Cu2NBr (C2)

This crystal was built from Cu2NCl (C2; itself made from CuO by substitution) by replacing Cl by Br.

How was it computed?
Structure relaxed by LDA in the program Quantum ESPRESSO.

Computing times, on virtual CPUs of a shared server
Method | k-points | One run
LDA (Quantum ESPRESSO) | 13×13×7 | 1.7 min on 6 CPUs
r2SCAN+D3(BJ) (VASP) | 13×13×7 | not given
One run is the wall time to compute the 4-atom cell from scratch, at fixed geometry with those k-points, plus any analysis of its bands, orbitals and charges, which differs between methods.

The relaxed crystal lies within 0.1 Å of the higher symmetry P-4m2. In a test of crystals so near a higher symmetry, about one in twenty had stopped over 1 meV per atom short of its minimum. The density of states is a broadened average over interpolated bands, and can be 20% or more from the value at the Fermi level itself. The formation energy's elemental references include the Br2 molecule. The Fermi velocity is from interpolated bands, which at times puts it 10 to 20% too low.

What does the calculation predict?
Method | Formation energy (eV/atom) | Volume per atom (Å³) | Density of states at E_F (states/eV per atom) | Mean Fermi velocity (10⁵ m/s)
LDA | 0.238 | 15.18 | 0.54 | 4.7

It has no band gap in LDA. Local-orbital PBE in the program SIESTA disagrees on the volume per atom, giving 17.16 Å³. The machine-learned potential PET-MAD-S 1.6 has no result, as it relaxes the crystal to another structure.

What is known of its stability?
At 0 K, local-orbital PBE in the program SIESTA finds no imaginary vibration at the zone centre. In LDA it is unstable against its elements.

Where are the atoms?
The crystal is monoclinic (C2). Its primitive cell in JSON:
{"lattice_angstrom": [[2.2855, -2.2855, 0.0291], [2.2855, 2.2855, 0.0291], [-0.1514, 0.0, 5.8101]], "species": ["N", "Br", "Cu", "Cu"], "fractional": [[0.5027, 0.4973, 0.0], [0.4963, 0.5037, 0.5], [0.501, 0.0, 0.1632], [0.0, 0.499, 0.8368]]}